Relaxed structures: Ta2Nb2MoP5

The Nb and Ta atoms of Ta2Nb2MoP5 were arranged in different patterns on the sites that they share. All patterns used one cell of 20 atoms with 8 of these sites, and the atoms and the lattice relaxed.

Ta2Nb2MoP5 (P-6m2), P-6m2 order with 13% unlike pairs, relaxed in r2SCAN (VASP):
{"group": "P-6m2", "cell": {"a": 3.308, "c": 16.444}, "sites": [["Mo", "1c", "1/3", "2/3", 0], ["Nb", "2h", "1/3", "2/3", 0.3986], ["P", "1b", 0, 0, 0.5], ["P", "2g", 0, 0, 0.0956], ["P", "2g", 0, 0, 0.297], ["Ta", "2h", "1/3", "2/3", 0.1961]]}

Ta2Nb2MoP5 (P-6m2), P-6m2 order with 13% unlike pairs, relaxed in PBEsol (GPAW):
{"group": "P-6m2", "cell": {"a": 3.273, "c": 16.448}, "sites": [["Mo", "1e", "2/3", "1/3", 0], ["Nb", "2i", "2/3", "1/3", 0.3988], ["P", "1b", 0, 0, 0.5], ["P", "2g", 0, 0, 0.0955], ["P", "2g", 0, 0, 0.2976], ["Ta", "2i", "2/3", "1/3", 0.1963]]}

Ta2Nb2MoP5 (P-6m2), P-6m2 order with 20% unlike pairs, relaxed in r2SCAN (VASP):
{"group": "P-6m2", "cell": {"a": 3.308, "c": 32.888}, "sites": [["Mo", "1e", "2/3", "1/3", 0], ["Mo", "1f", "2/3", "1/3", 0.5], ["Nb", "2i", "2/3", "1/3", 0.1993], ["Nb", "2i", "2/3", "1/3", 0.4018], ["P", "2g", 0, 0, 0.0478], ["P", "2g", 0, 0, 0.1485], ["P", "2g", 0, 0, 0.25], ["P", "2g", 0, 0, 0.3512], ["P", "2g", 0, 0, 0.4524], ["Ta", "2i", "2/3", "1/3", 0.0981], ["Ta", "2i", "2/3", "1/3", 0.3005]]}

Ta2Nb2MoP5 (P-6m2), P-6m2 order with 20% unlike pairs, relaxed in PBEsol (GPAW):
{"group": "P-6m2", "cell": {"a": 3.273, "c": 32.898}, "sites": [["Mo", "1e", "2/3", "1/3", 0], ["Mo", "1f", "2/3", "1/3", 0.5], ["Nb", "2i", "2/3", "1/3", 0.1994], ["Nb", "2i", "2/3", "1/3", 0.4019], ["P", "2g", 0, 0, 0.0478], ["P", "2g", 0, 0, 0.1488], ["P", "2g", 0, 0, 0.2499], ["P", "2g", 0, 0, 0.3515], ["P", "2g", 0, 0, 0.4523], ["Ta", "2i", "2/3", "1/3", 0.0982], ["Ta", "2i", "2/3", "1/3", 0.3007]]}

Ta2Nb2MoP5 (P-6m2), P-6m2 order with 7% unlike pairs, relaxed in r2SCAN (VASP):
{"group": "P-6m2", "cell": {"a": 3.308, "c": 32.886}, "sites": [["Mo", "1e", "2/3", "1/3", 0], ["Mo", "1f", "2/3", "1/3", 0.5], ["Nb", "2i", "2/3", "1/3", 0.0982], ["Nb", "2i", "2/3", "1/3", 0.1997], ["P", "2g", 0, 0, 0.0476], ["P", "2g", 0, 0, 0.1488], ["P", "2g", 0, 0, 0.2504], ["P", "2g", 0, 0, 0.3515], ["P", "2g", 0, 0, 0.4522], ["Ta", "2i", "2/3", "1/3", 0.3009], ["Ta", "2i", "2/3", "1/3", 0.402]]}

Ta2Nb2MoP5 (P-6m2), P-6m2 order with 7% unlike pairs, relaxed in PBEsol (GPAW):
{"group": "P-6m2", "cell": {"a": 3.273, "c": 32.895}, "sites": [["Mo", "1e", "2/3", "1/3", 0], ["Mo", "1f", "2/3", "1/3", 0.5], ["Nb", "2i", "2/3", "1/3", 0.0981], ["Nb", "2i", "2/3", "1/3", 0.1994], ["P", "2g", 0, 0, 0.0477], ["P", "2g", 0, 0, 0.1486], ["P", "2g", 0, 0, 0.2499], ["P", "2g", 0, 0, 0.3513], ["P", "2g", 0, 0, 0.4523], ["Ta", "2i", "2/3", "1/3", 0.3006], ["Ta", "2i", "2/3", "1/3", 0.4019]]}

Ta2Nb2MoP5 (P-6m2), P-6m2 order with 0% unlike pairs, relaxed in r2SCAN (VASP):
{"group": "P-6m2", "cell": {"a": 3.308, "c": 32.886}, "sites": [["Mo", "2i", "2/3", "1/3", 0.2505], ["Nb", "2i", "2/3", "1/3", 0.0507], ["Nb", "2i", "2/3", "1/3", 0.1523], ["P", "1a", 0, 0, 0], ["P", "1b", 0, 0, 0.5], ["P", "2g", 0, 0, 0.1017], ["P", "2g", 0, 0, 0.2028], ["P", "2g", 0, 0, 0.2982], ["P", "2g", 0, 0, 0.3989], ["Ta", "2i", "2/3", "1/3", 0.3485], ["Ta", "2i", "2/3", "1/3", 0.4495]]}

Ta2Nb2MoP5 (P-6m2), P-6m2 order with 0% unlike pairs, relaxed in PBEsol (GPAW):
{"group": "P-6m2", "cell": {"a": 3.273, "c": 32.896}, "sites": [["Mo", "2i", "2/3", "1/3", 0.2501], ["Nb", "2i", "2/3", "1/3", 0.0507], ["Nb", "2i", "2/3", "1/3", 0.152], ["P", "1a", 0, 0, 0], ["P", "1b", 0, 0, 0.5], ["P", "2g", 0, 0, 0.1014], ["P", "2g", 0, 0, 0.2023], ["P", "2g", 0, 0, 0.2977], ["P", "2g", 0, 0, 0.3987], ["Ta", "2i", "2/3", "1/3", 0.3482], ["Ta", "2i", "2/3", "1/3", 0.4494]]}
